Relaxed structures: WS2

Biaxial strain was applied to a sheet of WS2 in its plane. Positive strain is tensile. Only the atoms relaxed in the strained cells.

A sheet of WS2, +0.75% biaxial strain in its plane, relaxed in PBEsol (GPAW):
3
Lattice="3.1692 0 0 -1.5846 2.7446 0 0 0 16.1453" pbc="T T F"
S 0 1.83 6.513
W 1.585 0.915 8.073
S 0 1.83 9.633

A sheet of WS2, +1.5% biaxial strain in its plane, relaxed in PBEsol (GPAW):
3
Lattice="3.1928 0 0 -1.5964 2.765 0 0 0 16.1453" pbc="T T F"
S 0 1.843 6.521
W 1.596 0.922 8.073
S 0 1.843 9.624

A sheet of WS2, +3% biaxial strain in its plane, relaxed in PBEsol (GPAW):
3
Lattice="3.24 0 0 -1.62 2.8059 0 0 0 16.1453" pbc="T T F"
S 0 1.871 6.538
W 1.62 0.935 8.073
S 0 1.871 9.608
